Computed properties of Nb5Ag (P4/mmm)

This crystal was built from Nb5Cu (P4/mmm) by replacing Cu by Ag.

Method
Our DFT code relaxed the cell in r2SCAN, with our DFT code's soft PAW datasets, plane waves to 500 eV, Gaussian smearing of 0.1 eV. A copy was also relaxed with the hybrid HSE06 (our DFT code), PBEsol (our DFT code) and the machine-learned potential PET-OMat-S.

Computing times, on virtual CPUs of a shared AMD EPYC server
Method | k-points | One run
r2SCAN (our DFT code) | 12×12×4 | 42 s on 1 CPU
r2SCAN (GPAW) | 12×12×4 | not given
PBEsol (our DFT code) | 12×12×4 | 24 s on 1 CPU
TM (VASP) | 12×12×4 | not given
r2SCAN (our DFT code, second run) | 12×12×4 | 31 s on 1 CPU
HSE06 (our DFT code) | 10×10×3 | 41 s on 4 CPUs
PET-OMat-S | n/a | 1 s on 1 CPU
One run is the wall time to compute the 6-atom cell from scratch, at fixed geometry with those k-points, plus any analysis of its bands, orbitals and charges, which differs between methods.

HSE06 tends to make a metal's bands too wide and its moments too large, so a GGA is often nearer to measurement. The density of states is a broadened average over interpolated bands, and can be 20% or more from the value at the Fermi level itself.

Properties
Property | Method and value
Formation energy (eV/atom) | r2SCAN gives 0.127, HSE06 gives 0.139, PBEsol gives 0.111, PET-OMat-S gives 0.120
Volume per atom (Å³) | r2SCAN gives 18.00, HSE06 gives 17.89, PBEsol gives 17.50, PET-OMat-S gives 18.35
Bulk modulus (GPa) | PBEsol gives 171, PET-OMat-S gives 151
Density of states at E_F (states/eV per atom) | r2SCAN gives 0.96, HSE06 gives 0.75, PBEsol gives 0.99
Shear modulus (GPa) | PBEsol gives 39, PET-OMat-S gives 28
Debye temperature from elasticity (K) | PBEsol gives 268, PET-OMat-S gives 232
Highest phonon at Γ (cm⁻¹) | r2SCAN gives 226, HSE06 gives 229, PBEsol gives 229, PET-OMat-S gives 217

It has no band gap in r2SCAN, and the states at the Fermi level are mainly Nb d. It has none in HSE06 either.

Stability
At 0 K, r2SCAN finds no imaginary vibration at the zone centre. In r2SCAN it is unstable against its elements.

Structure
The crystal is tetragonal, P4/mmm (No. 123), with a = 3.359 Å, c = 9.575 Å. Its sites are Ag 1d (1/2, 1/2, 1/2); Nb 1a (0, 0, 0), 2g (0, 0, 0.324), 2h (1/2, 1/2, 0.171).